Computed properties of RbLi2CuS2 (P-6m2)

This crystal was modelled from KLi2CuS2 (P-6m2; itself made from LiCuS by substitution) by replacing K by Na, then replacing Na by Rb.

How was it computed?
VASP relaxed the cell in PBEsol, with PBE PAW potentials (Li_sv, S, Cu, Rb_sv), a 520 eV cutoff, Gaussian smearing of 0.1 eV. A copy was also relaxed with the machine-learned potential SevenNet-0.

Computing times, on virtual CPUs of a shared server
Method | k-points | One run
PBEsol (VASP) | 11×11×7 | 3 min on 1 CPU
SevenNet-0 | n/a | under 1 s on 1 CPU
One run is the wall time to compute the 6-atom cell from scratch, at fixed geometry with those k-points, plus any analysis of its bands, orbitals and charges, which differs between methods.

A machine-learned potential finds that this structure, once disturbed, distorts and gains at least 572 meV per atom. The density of states is a broadened average over interpolated bands, and can be 20% or more from the value at the Fermi level itself. The orbitals' densities at the program's own Fermi level add up to more than the PBEsol density of states. Two such values in three are over 10% too low, and some by half. The formation energy's elemental references include the S8 molecule.

Where are the atoms?
data_RbLi2CuS2
_symmetry_space_group_name_H-M 'P-6m2'
_symmetry_Int_Tables_number 187
_cell_length_a 4.705
_cell_length_b 4.705
_cell_length_c 6.097
_cell_angle_alpha 90
_cell_angle_beta 90
_cell_angle_gamma 120
loop_
_atom_site_label
_atom_site_fract_x
_atom_site_fract_y
_atom_site_fract_z
Li1 0 0 0.2336
S1 0.6667 0.3333 0
S2 0.3333 0.6667 0.5
Rb1 0.6667 0.3333 0.5
Cu1 0.3333 0.6667 0

What does the calculation predict?
Property | Method and value
Formation energy (eV/atom) | PBEsol gives −0.333, SevenNet-0 gives −0.325
Volume per atom (Å³) | PBEsol gives 19.48, SevenNet-0 gives 21.20
Density of states at E_F (states/eV per atom) | PBEsol gives 0.04

It has no band gap in PBEsol, and the states at the Fermi level are mainly Cu d and S p.

What is known of its stability?
At 0 K, SevenNet-0 finds it unstable, with imaginary vibration at the zone centre (down to 219i cm⁻¹).